Crystal record: AuPAsBr (R3m)

This crystal was derived from AuSbAsBr (R3m; itself made from CdTe by substitution) by replacing Sb by P.

Method
Structure relaxed by PBE+D3(BJ) in the program VASP. Also run on that structure: r2SCAN+rVV10 (VASP). Relaxed separately: the machine-learned potential PET-OMAD-S+D3(BJ).

Computing times, on virtual CPUs of a shared server
Method | k-points | One run
PBE+D3(BJ) (VASP) | 9×9×9 | 74 s on 1 CPU
r2SCAN+rVV10 (VASP) | 9×9×9 | 3.9 min on 1 CPU
PET-OMAD-S+D3(BJ) | n/a | under 1 s on 1 CPU
One run is the wall time to compute the 4-atom cell from scratch, at fixed geometry with those k-points, plus any analysis of its bands, orbitals and charges, which differs between methods.

A machine-learned potential finds that this structure, once disturbed, distorts and gains at least 58 meV per atom. The formation energy's elemental references include the Br2 molecule and orthorhombic P.

Properties
Property | PBE+D3(BJ) | PET-OMAD-S+D3(BJ) | r2SCAN+rVV10
Band gap (eV) | 0.04 | n/a | 0.19
Formation energy (eV/atom) | 0.054 | 0.097 | n/a
Volume per atom (Å³) | 24.08 | 22.60 | n/a

Stability
At 0 K, PET-OMAD-S+D3(BJ) finds it unstable, with imaginary vibration in a supercell of 64 atoms (down to 57i cm⁻¹). In PBE+D3(BJ) it is unstable against its elements.

Structure
The crystal is trigonal (R3m). Its primitive cell in JSON:
{"lattice_angstrom": [[-3.5357, 0.0, 0.0], [1.7678, -3.062, 0.0], [1.7678, 1.0207, 8.8957]], "species": ["As", "Br", "P", "Au"], "fractional": [[0.7758, 0.3879, 0.1637], [0.7575, 0.8788, 0.6363], [0.0132, 0.0066, 0.0198], [0.9535, 0.4767, 0.4302]]}